Relaxed structures: BeMnS2

Hydrostatic pressure was applied to BeMnS2. The atoms and the lattice relaxed at each pressure.

BeMnS2 (I-42d), spin-polarized, relaxed in WC (GPAW):
{"group": "I-42d", "cell": {"a": 5.199, "c": 9.872}, "sites": [["Be", "4b", 0, 0, 0.5], ["Mn", "4a", 0, 0, 0], ["S", "8d", 0.2125, 0.75, 0.625]]}

BeMnS2 (I-42d), spin-polarized, relaxed in LAK (VASP):
{"group": "I-42d", "cell": {"a": 5.337, "c": 10.164}, "sites": [["Be", "4b", 0, 0, 0.5], ["Mn", "4a", 0, 0, 0], ["S", "8d", 0.2044, 0.75, 0.625]]}

BeMnS2 (I-42d), at 1.5 GPa, spin-polarized, relaxed in r2SCAN (VASP):
{"group": "I-42d", "cell": {"a": 5.263, "c": 9.956}, "sites": [["Be", "4b", 0, 0, 0.5], ["Mn", "4a", 0, 0, 0], ["S", "8d", 0.2063, 0.75, 0.625]]}

BeMnS2 (I-42d), at 1.5 GPa, spin-polarized, relaxed in PBEsol (VASP):
{"group": "I-42d", "cell": {"a": 5.164, "c": 9.77}, "sites": [["Be", "4b", 0, 0, 0.5], ["Mn", "4a", 0, 0, 0], ["S", "8d", 0.2124, 0.75, 0.625]]}

BeMnS2 (I-42d), at 1.5 GPa, spin-polarized, relaxed in WC (GPAW):
{"group": "I-42d", "cell": {"a": 5.172, "c": 9.789}, "sites": [["Be", "4b", 0, 0, 0.5], ["Mn", "4a", 0, 0, 0], ["S", "8d", 0.2126, 0.75, 0.625]]}

BeMnS2 (I-42d), at 3 GPa, spin-polarized, relaxed in r2SCAN (VASP):
{"group": "I-42d", "cell": {"a": 5.238, "c": 9.871}, "sites": [["Be", "4b", 0, 0, 0.5], ["Mn", "4a", 0, 0, 0], ["S", "8d", 0.2062, 0.75, 0.625]]}

BeMnS2 (I-42d), at 3 GPa, spin-polarized, relaxed in PBEsol (VASP):
{"group": "I-42d", "cell": {"a": 5.139, "c": 9.69}, "sites": [["Be", "4b", 0, 0, 0.5], ["Mn", "4a", 0, 0, 0], ["S", "8d", 0.2124, 0.75, 0.625]]}

BeMnS2 (I-42d), at 3 GPa, spin-polarized, relaxed in WC (GPAW):
{"group": "I-42d", "cell": {"a": 5.147, "c": 9.709}, "sites": [["Be", "4b", 0, 0, 0.5], ["Mn", "4a", 0, 0, 0], ["S", "8d", 0.2126, 0.75, 0.625]]}

BeMnS2 (I-42d), at 4.5 GPa, spin-polarized, relaxed in r2SCAN (VASP):
{"group": "I-42d", "cell": {"a": 5.215, "c": 9.791}, "sites": [["Be", "4b", 0, 0, 0.5], ["Mn", "4a", 0, 0, 0], ["S", "8d", 0.2061, 0.75, 0.625]]}

BeMnS2 (I-42d), at 4.5 GPa, spin-polarized, relaxed in PBEsol (VASP):
{"group": "I-42d", "cell": {"a": 5.116, "c": 9.612}, "sites": [["Be", "4b", 0, 0, 0.5], ["Mn", "4a", 0, 0, 0], ["S", "8d", 0.2125, 0.75, 0.625]]}

BeMnS2 (I-42d), at 4.5 GPa, spin-polarized, relaxed in WC (GPAW):
{"group": "I-42d", "cell": {"a": 5.123, "c": 9.632}, "sites": [["Be", "4b", 0, 0, 0.5], ["Mn", "4a", 0, 0, 0], ["S", "8d", 0.2127, 0.75, 0.625]]}

BeMnS2 (I-42d), at 4.5 GPa, spin-polarized, relaxed in LAK (VASP):
{"group": "I-42d", "cell": {"a": 5.257, "c": 9.934}, "sites": [["Be", "4b", 0, 0, 0.5], ["Mn", "4a", 0, 0, 0], ["S", "8d", 0.2038, 0.75, 0.625]]}
